Computed properties of ScTaN2O (Fmm2)

ScTaN2O was modelled from LaTaN2O (Fmm2) by replacing La by Sc.

How was it computed?
HSE06: hybrid DFT (our DFT code), gave the structure
r2SCAN: meta-GGA DFT (our DFT code), relaxed for itself

Computing times, on virtual CPUs of a shared AMD EPYC server
Method | k-points | One run
HSE06 (our DFT code) | 6×6×6 | 77 s on 4 CPUs
r2SCAN (our DFT code) | 6×6×6 | 41 s on 1 CPU
SCAN (VASP) | 6×6×6 | not given
TASK (VASP) | 6×6×6 | not given
B3PW91 (VASP) | 3×3×3 | not given
One run is the wall time to compute the 10-atom cell from scratch, at fixed geometry with those k-points, plus any analysis of its bands, orbitals and charges, which differs between methods.

A machine-learned potential finds that this structure, once disturbed, distorts and gains at least 142 meV per atom.

What does the calculation predict?
Band gap (eV): HSE06 gives 2.55, r2SCAN gives 1.76
Formation energy (eV/atom): HSE06 gives −1.846, r2SCAN gives −1.975
Volume per atom (Å³): HSE06 gives 12.68, r2SCAN gives 12.71
Harmonic-mean electron mass (m_e): r2SCAN gives 0.822

In HSE06 the gap is indirect. LDA in the program VASP disagrees on the band gap, giving 0.92 eV. Local-orbital PBEsol in the program CP2K disagrees on the band gap, giving 1.01 eV.

What is known of its stability?
At 0 K, PBEsol in our DFT code finds no imaginary vibration at the zone centre, though the machine-learned potential MACE-MPA-0 finds it unstable, with imaginary vibration at the zone centre (down to 33i cm⁻¹).

Where are the atoms?
The crystal is orthorhombic (Fmm2). Its primitive cell in JSON:
{"lattice_angstrom": [[0.0, 3.8096, 4.3089], [3.8636, 0.0, 4.3089], [3.8636, 3.8096, 0.0]], "species": ["N", "N", "N", "N", "O", "O", "Sc", "Sc", "Ta", "Ta"], "fractional": [[0.3047, 0.3047, 0.1953], [0.8047, 0.8047, 0.6953], [0.862, 0.198, 0.138], [0.198, 0.862, 0.802], [0.3468, 0.3468, 0.6532], [0.7446, 0.7446, 0.2554], [0.1334, 0.7195, 0.2805], [0.7195, 0.1334, 0.8666], [0.0047, 0.4676, 0.9953], [0.4676, 0.0047, 0.5324]]}